MgTe3 (P-421m)

This crystal was modelled from BaTe3 (P-421m) by replacing Ba by Mg.

Method
Our DFT code relaxed the cell in PBEsol, with our DFT code's soft PAW datasets, plane waves to 420 eV, Gaussian smearing of 0.02 eV. That geometry also served for the hybrid HSE06@PBE (GPAW). A copy was also relaxed with the machine-learned potential PET-OMat-S.

Computing times, on virtual CPUs of a shared Intel Xeon (Granite Rapids) server
Method | k-points | One run
PBEsol (our DFT code) | 3×3×6 | 22 s on 1 CPU
r2SCAN (our DFT code) | 3×3×6 | 49 s on 1 CPU
HSE06@PBE (GPAW) | 2×2×4 | not given
PET-OMat-S | n/a | under 1 s on 1 CPU
One run is the wall time to compute the 8-atom cell from scratch, at fixed geometry with those k-points, plus any analysis of its bands, orbitals and charges, which differs between methods.

An atom moved by 1.6 Å as the cell relaxed, so its bonds may not be those that it was built with. The HSE06@PBE k-mesh misses a band edge, which was reached by a step of 0.17 eV along the PBEsol bands. Spin-orbit coupling is left out of the properties listed below, though the crystal holds Te.

Structure
The crystal is tetragonal (P-421m). Its primitive cell in POSCAR format:
MgTe3
1.0
7.7716 0 0
0 7.7716 0
0 0 4.3408
Te Mg
6 2
Direct
0.7016 0.7984 0.8696
0.7984 0.2984 0.1304
0.5 0 0.2842
0 0.5 0.7158
0.2984 0.2016 0.8696
0.2016 0.7016 0.1304
0.5 0.5 0
0 0 0

Stability
At 0 K, PBEsol finds almost no stiffness against one strain, though PBE in the program GPAW finds no imaginary vibration at the zone centre.

Properties
Property | Method and value
Band gap (eV) | PBEsol gives 0.45, HSE06@PBE gives 0.99
Formation energy (eV/atom) | PBEsol gives −0.230, PET-OMat-S gives −0.244
Volume per atom (Å³) | PBEsol gives 32.77, PET-OMat-S gives 35.49
Bulk modulus (GPa) | PET-OMat-S gives 17

In PBEsol the gap is indirect; the valence edge is mainly Te p; the conduction edge is mainly Te p, Te s and Mg s.